Relaxed structures: ScInGa2O6

In ScInGa2O6, every Sc atom was replaced by Al or Y. Each began in the structure of ScInGa2O6, and the atoms and the lattice relaxed within its symmetry.

ScInGa2O6 (R3), relaxed in PBEsol (VASP):
{"group": "R3", "cell": {"a": 5.218, "c": 13.915}, "sites": [["Ga", "3a", 0, 0, 0.6445], ["Ga", "3a", 0, 0, 0.8547], ["In", "3a", 0, 0, 0.1402], ["O", "9b", 0.0153, 0.6706, 0.9184], ["O", "9b", 0.0574, 0.3755, 0.417], ["Sc", "3a", 0, 0, 0.3543]]}

ScInGa2O6 (R3), relaxed in WC (GPAW):
{"group": "R3", "cell": {"a": 5.23, "c": 13.946}, "sites": [["Ga", "3a", 0, 0, 0.6454], ["Ga", "3a", 0, 0, 0.8541], ["In", "3a", 0, 0, 0.1403], ["O", "9b", 0.0189, 0.6707, 0.9184], ["O", "9b", 0.0558, 0.3742, 0.417], ["Sc", "3a", 0, 0, 0.354]]}

ScInGa2O6 (R3), relaxed in LDA (CP2K):
{"group": "R3", "cell": {"a": 5.186, "c": 13.787}, "sites": [["Ga", "3a", 0, 0, 0.6442], ["Ga", "3a", 0, 0, 0.8551], ["In", "3a", 0, 0, 0.1393], ["O", "9b", 0.0168, 0.6711, 0.9187], ["O", "9b", 0.0589, 0.375, 0.4171], ["Sc", "3a", 0, 0, 0.354]]}

AlInGa2O6 (R3), relaxed in PBEsol (VASP):
{"group": "R3", "cell": {"a": 5.069, "c": 13.588}, "sites": [["Al", "3a", 0, 0, 0.6518], ["Ga", "3a", 0, 0, 0.1428], ["Ga", "3a", 0, 0, 0.3538], ["In", "3a", 0, 0, 0.8671], ["O", "9b", 0.0109, 0.7003, 0.7438], ["O", "9b", 0.0161, 0.3953, 0.9177]]}

AlInGa2O6 (R3), relaxed in LDA (CP2K):
{"group": "R3", "cell": {"a": 5.039, "c": 13.473}, "sites": [["Al", "3a", 0, 0, 0.3483], ["Ga", "3a", 0, 0, 0.6458], ["Ga", "3a", 0, 0, 0.8572], ["In", "3a", 0, 0, 0.1322], ["O", "9b", 0.035, 0.678, 0.9232], ["O", "9b", 0.0632, 0.3493, 0.4157]]}

YInGa2O6 (R3), relaxed in PBEsol (VASP):
{"group": "R3", "cell": {"a": 5.347, "c": 14.025}, "sites": [["Ga", "3a", 0, 0, 0.6436], ["Ga", "3a", 0, 0, 0.8528], ["In", "3a", 0, 0, 0.1447], ["O", "9b", 0.0025, 0.6745, 0.2486], ["O", "9b", 0.0162, 0.2819, 0.75], ["Y", "3a", 0, 0, 0.3631]]}

YInGa2O6 (R3), relaxed in WC (GPAW):
{"group": "R3", "cell": {"a": 5.356, "c": 14.048}, "sites": [["Ga", "3a", 0, 0, 0.1472], ["Ga", "3a", 0, 0, 0.3555], ["In", "3a", 0, 0, 0.8553], ["O", "9b", 0.0108, 0.6689, 0.4181], ["O", "9b", 0.0663, 0.3834, 0.9168], ["Y", "3a", 0, 0, 0.637]]}

YInGa2O6 (R3), relaxed in LDA (CP2K):
{"group": "R3", "cell": {"a": 5.319, "c": 13.874}, "sites": [["Ga", "3a", 0, 0, 0.6433], ["Ga", "3a", 0, 0, 0.8536], ["In", "3a", 0, 0, 0.1438], ["O", "9b", 0.0023, 0.6753, 0.2487], ["O", "9b", 0.0148, 0.2804, 0.7499], ["Y", "3a", 0, 0, 0.3634]]}

YInGa2O6 (R3), held on the lattice of ScInGa2O6, relaxed in PBEsol (VASP):
{"group": "R3", "cell": {"a": 5.218, "c": 13.915}, "sites": [["Ga", "3a", 0, 0, 0.1468], ["Ga", "3a", 0, 0, 0.3563], ["In", "3a", 0, 0, 0.8535], ["O", "9b", 0.0065, 0.669, 0.4183], ["O", "9b", 0.0694, 0.3835, 0.9174], ["Y", "3a", 0, 0, 0.6364]]}

YInGa2O6 (R3), held on the lattice of ScInGa2O6, relaxed in LDA (CP2K):
{"group": "R3", "cell": {"a": 5.186, "c": 13.787}, "sites": [["Ga", "3a", 0, 0, 0.1461], ["Ga", "3a", 0, 0, 0.3566], ["In", "3a", 0, 0, 0.8544], ["O", "9b", 0.0074, 0.6687, 0.4181], ["O", "9b", 0.0693, 0.3851, 0.9173], ["Y", "3a", 0, 0, 0.6364]]}
